Relaxed structures: InGaAlSb3

A uniaxial stress strained InGaAlSb3 along [1-100]. Positive strain is tensile. The atoms and the rest of the lattice relaxed, so that the only stress is the imposed one.

InGaAlSb3 (P3m1), +0.75% uniaxial strain along [1-100], relaxed in PBEsol:
{"group": "Cm", "cell": {"a": 7.724, "b": 4.414, "c": 10.855, "beta": 90.16}, "sites": [["Al", "2a", 0.3328, 0, 0.3269], ["Ga", "2a", 0.4998, 0.5, 0.0046], ["In", "2a", 0.1659, 0.5, 0.6691], ["Sb", "2a", 0.0004, 0, 0.2496], ["Sb", "2a", 0.1672, 0.5, 0.928], ["Sb", "2a", 0.3339, 0, 0.5718]]}

InGaAlSb3 (P3m1), +1.5% uniaxial strain along [1-100], relaxed in PBEsol:
{"group": "Cm", "cell": {"a": 7.782, "b": 4.403, "c": 10.839, "beta": 90.33}, "sites": [["Al", "2a", 0.3325, 0, 0.3268], ["Ga", "2a", 0.4996, 0.5, 0.0045], ["In", "2a", 0.1654, 0.5, 0.6688], ["Sb", "2a", 0.0007, 0, 0.2498], ["Sb", "2a", 0.1676, 0.5, 0.9282], ["Sb", "2a", 0.3342, 0, 0.572]]}

InGaAlSb3 (P3m1), +2.25% uniaxial strain along [1-100], relaxed in PBEsol:
{"group": "Cm", "cell": {"a": 7.839, "b": 4.394, "c": 10.823, "beta": 90.49}, "sites": [["Al", "2a", 0.3322, 0, 0.3266], ["Ga", "2a", 0.4994, 0.5, 0.0043], ["In", "2a", 0.1648, 0.5, 0.6684], ["Sb", "2a", 0.0011, 0, 0.2501], ["Sb", "2a", 0.168, 0.5, 0.9283], ["Sb", "2a", 0.3345, 0, 0.5723]]}

InGaAlSb3 (P3m1), +2.25% uniaxial strain along [1-100], other dimensions held, relaxed in PBEsol:
{"group": "Cm", "cell": {"a": 7.839, "b": 4.426, "c": 10.868, "beta": 90.0}, "sites": [["Al", "2a", 0.3322, 0, 0.3268], ["Ga", "2a", 0.4996, 0.5, 0.0044], ["In", "2a", 0.1649, 0.5, 0.6683], ["Sb", "2a", 0.0008, 0, 0.25], ["Sb", "2a", 0.168, 0.5, 0.9281], ["Sb", "2a", 0.3345, 0, 0.5724]]}
